Computed properties of Sr3HfSn2S9 (Cmmm)

Sr3HfSn2S9 was derived from Pb3HfTi2O9 (Cmmm; itself made from PbTiO3 by substitution) by replacing O by S, then replacing Ti by Sn, then replacing Pb by Sr.

VASP relaxed the cell in r2SCAN, with PBE PAW potentials (S, Sr_sv, Sn_d, Hf_pv), a 520 eV cutoff, Gaussian smearing of 0.1 eV. A copy was also relaxed with PBEsol (VASP) and the machine-learned potential PET-OMat-S.

Computing times, on virtual CPUs of a shared server
Method | k-points | One run
r2SCAN (VASP) | 5×5×6 | not given
r2SCAN (GPAW) | 5×5×6 | 39 min on 8 CPUs
PBEsol (VASP) | 5×5×6 | not given
PET-OMat-S | n/a | under 1 s on 1 CPU
One run is the wall time to compute the 15-atom cell from scratch, at fixed geometry with those k-points, plus any analysis of its bands, orbitals and charges, which differs between methods.

A machine-learned potential finds that this structure, once disturbed, distorts and gains at least 138 meV per atom. The density of states is a broadened average over interpolated bands, and can be 20% or more from the value at the Fermi level itself. The orbitals' densities at the program's own Fermi level add up to more than the r2SCAN density of states. Two such values in three are over 10% too low, and some by half. The formation energy's elemental references include the S8 molecule.

The crystal is orthorhombic (Cmmm). Its primitive cell in extended XYZ format, in Å:
15
Lattice="3.503 -10.738 0 3.503 10.738 0 0 0 4.9421" pbc="T T T"
S 1.723 1.742 2.471
S 5.283 1.742 2.471
S 3.503 -6.88 0
S 1.751 -5.369 2.471
S 1.751 5.369 2.471
S 3.503 6.88 0
S 5.283 -1.742 2.471
S 1.723 -1.742 2.471
S 3.503 0 0
Sn 3.503 -7.224 2.471
Sn 3.503 7.224 2.471
Hf 3.503 0 2.471
Sr 0 0 0
Sr 3.503 3.815 0
Sr 3.503 -3.815 0

Property | r2SCAN | PBEsol | PET-OMat-S
Formation energy (eV/atom) | −1.317 | −1.145 | −1.099
Volume per atom (Å³) | 24.79 | 24.38 | 25.33
Density of states within 0.4 eV of E_F (states/eV per atom) | 0.18 | 0.21 | n/a

It has no band gap in r2SCAN, and the states at the Fermi level are mainly S p.

At 0 K, PET-OMat-S finds it unstable, with imaginary vibration at the zone centre (down to 123i cm⁻¹).